Trigonal Cr2Si from first principles

This crystal was derived from Fe2Si (P-3m1) by replacing Fe by Cr.

VASP relaxed the cell in PBE, with PBE PAW potentials (Si, Cr_pv), a 500 eV cutoff, Gaussian smearing of 0.1 eV. A copy was also relaxed with the machine-learned potential PET-OMat-S.

Computing times, on virtual CPUs of a shared server
Method | k-points | One run
PBE (VASP) | 12×12×8 | 2.3 min on 6 CPUs
r2SCAN (VASP) | 12×12×8 | 7.5 min on 4 CPUs
PET-OMat-S | n/a | under 1 s on 1 CPU
One run is the wall time to compute the 6-atom cell from scratch, at fixed geometry with those k-points, plus any analysis of its bands, orbitals and charges, which differs between methods.

Bulk Cr2Si was computed with parallel spins. At its relaxed geometry under PBE, one antiparallel start ends about 45 meV per magnetic atom higher, and no other order was tried.

The crystal is trigonal (P-3m1). Its primitive cell in POSCAR format:
Cr2Si
1.0
4.0817 0 0
-2.0409 3.5349 0
0 0 4.9568
Si Cr
2 4
Direct
0.6667 0.3333 0.8141
0.3333 0.6667 0.1859
0.3333 0.6667 0.677
0.6667 0.3333 0.323
0 0 0.5
0 0 0

At 0 K, PET-OMat-S finds no imaginary vibration in a supercell of 48 atoms.

Property | Method and value
Formation energy (eV/atom) | PET-OMat-S gives −0.165
Volume per atom (Å³) | PET-OMat-S gives 11.97
Bulk modulus (GPa) | PET-OMat-S gives 150